Relaxed structures: AlBN2

In AlBN2, every Al atom was replaced by Sc or In. Each began in the structure of AlBN2, and the atoms and the lattice relaxed within its symmetry.

ScBN2 (P3m1), held on the lattice of AlBN2, relaxed in PBEsol (VASP):
{"group": "P3m1", "cell": {"a": 2.852, "c": 4.668}, "sites": [["B", "1a", 0, 0, 0.0098], ["N", "1a", 0, 0, 0.3153], ["N", "1b", "1/3", "2/3", 0.9282], ["Sc", "1b", "1/3", "2/3", 0.5067]]}
